Relaxed structures: W2Mo2S3Se5

Biaxial strain was applied to W2Mo2S3Se5 in the (0001) plane. Positive strain is tensile. The atoms and the rest of the lattice relaxed, so that the only stress is the imposed one.

W2Mo2S3Se5 (P3m1), -1% biaxial strain in the (0001) plane, relaxed in PBE+D3(BJ) (VASP):
{"group": "P3m1", "cell": {"a": 3.198, "c": 25.129}, "sites": [["Mo", "1a", 0, 0, 0.6192], ["Mo", "1b", "1/3", "2/3", 0.3817], ["S", "1a", 0, 0, 0.4427], ["S", "1a", 0, 0, 0.9385], ["S", "1b", "1/3", "2/3", 0.558], ["Se", "1a", 0, 0, 0.3134], ["Se", "1a", 0, 0, 0.8082], ["Se", "1b", "1/3", "2/3", 0.0563], ["Se", "1b", "1/3", "2/3", 0.1931], ["Se", "1b", "1/3", "2/3", 0.6874], ["W", "1a", 0, 0, 0.1247], ["W", "1b", "1/3", "2/3", 0.8769]]}

W2Mo2S3Se5 (P3m1), -2% biaxial strain in the (0001) plane, relaxed in PBE+D3(BJ) (VASP):
{"group": "P3m1", "cell": {"a": 3.166, "c": 25.224}, "sites": [["Mo", "1a", 0, 0, 0.6192], ["Mo", "1b", "1/3", "2/3", 0.3817], ["S", "1a", 0, 0, 0.443], ["S", "1a", 0, 0, 0.9388], ["S", "1b", "1/3", "2/3", 0.5578], ["Se", "1a", 0, 0, 0.3131], ["Se", "1a", 0, 0, 0.8079], ["Se", "1b", "1/3", "2/3", 0.056], ["Se", "1b", "1/3", "2/3", 0.1933], ["Se", "1b", "1/3", "2/3", 0.6876], ["W", "1a", 0, 0, 0.1247], ["W", "1b", "1/3", "2/3", 0.8769]]}

W2Mo2S3Se5 (P3m1), -3% biaxial strain in the (0001) plane, relaxed in PBE+D3(BJ) (VASP):
{"group": "P3m1", "cell": {"a": 3.134, "c": 25.322}, "sites": [["Mo", "1a", 0, 0, 0.6192], ["Mo", "1b", "1/3", "2/3", 0.3817], ["S", "1a", 0, 0, 0.4432], ["S", "1a", 0, 0, 0.939], ["S", "1b", "1/3", "2/3", 0.5576], ["Se", "1a", 0, 0, 0.3129], ["Se", "1a", 0, 0, 0.8077], ["Se", "1b", "1/3", "2/3", 0.0557], ["Se", "1b", "1/3", "2/3", 0.1935], ["Se", "1b", "1/3", "2/3", 0.6879], ["W", "1a", 0, 0, 0.1246], ["W", "1b", "1/3", "2/3", 0.8769]]}

W2Mo2S3Se5 (P3m1), -3% biaxial strain in the (0001) plane, other dimensions held, relaxed in PBE+D3(BJ) (VASP):
{"group": "P3m1", "cell": {"a": 3.134, "c": 25.036}, "sites": [["Mo", "1a", 0, 0, 0.619], ["Mo", "1b", "1/3", "2/3", 0.3819], ["S", "1a", 0, 0, 0.444], ["S", "1a", 0, 0, 0.9396], ["S", "1b", "1/3", "2/3", 0.5569], ["Se", "1a", 0, 0, 0.3124], ["Se", "1a", 0, 0, 0.8069], ["Se", "1b", "1/3", "2/3", 0.0551], ["Se", "1b", "1/3", "2/3", 0.1942], ["Se", "1b", "1/3", "2/3", 0.6884], ["W", "1a", 0, 0, 0.1247], ["W", "1b", "1/3", "2/3", 0.8769]]}
